Tetragonal HfIrSi5 from first principles

HfIrSi5 was derived from HfIrGa5 (P4/mmm) by replacing Ga by Si.

How was it computed?
We optimised the atoms and lattice with plane-wave r2SCAN in our DFT code, keeping the symmetry. For comparison we relaxed it with the hybrid HSE06 (our DFT code), PBEsol (our DFT code) and the machine-learned potential PET-MAD-S 1.6.

Computing times, on virtual CPUs of a shared AMD EPYC server
Method | k-points | One run
r2SCAN (our DFT code) | 9×9×6 | 46 s on 1 CPU
r2SCAN (VASP) | 9×9×6 | not given
PBEsol (our DFT code) | 9×9×6 | 34 s on 1 CPU
MS-PBEl (VASP) | 9×9×6 | not given
r2SCAN+D3(BJ)+SOC (our DFT code) | 9×9×6 | 66 s on 1 CPU
HSE06 (our DFT code) | 7×7×5 | 60 s on 2 CPUs
PET-MAD-S 1.6 | n/a | under 1 s on 1 CPU
One run is the wall time to compute the 7-atom cell from scratch, at fixed geometry with those k-points, plus any analysis of its bands, orbitals and charges, which differs between methods.

A machine-learned potential finds that this structure, once disturbed, distorts and gains at least 134 meV per atom. HSE06 tends to make a metal's bands too wide and its moments too large, so a GGA is often nearer to measurement. The density of states is a broadened average over interpolated bands, and can be 20% or more from the value at the Fermi level itself.

Where are the atoms?
The crystal is tetragonal (P4/mmm). Its primitive cell in POSCAR format:
HfIrSi5
1.0
4.0305 0 0
0 4.0305 0
0 0 6.656
Si Hf Ir
5 1 1
Direct
0.5 0.5 0
0 0.5 0.2881
0 0.5 0.7119
0.5 0 0.2881
0.5 0 0.7119
0 0 0
0 0 0.5

What does the calculation predict?
Property | r2SCAN | HSE06 | PBEsol | PET-MAD-S 1.6
Formation energy (eV/atom) | 0.007 | −0.042 | −0.145 | 0.003
Volume per atom (Å³) | 15.45 | 15.53 | 15.38 | 15.68
Density of states at E_F (states/eV per atom) | 0.50 | 0.40 | 0.57 | n/a
Highest phonon at Γ (cm⁻¹) | n/a | n/a | 341 | 346

It has no band gap in r2SCAN. It has none in HSE06 either.

What is known of its stability?
At 0 K, PBEsol finds it unstable, with imaginary vibration at the zone centre (down to 151i cm⁻¹).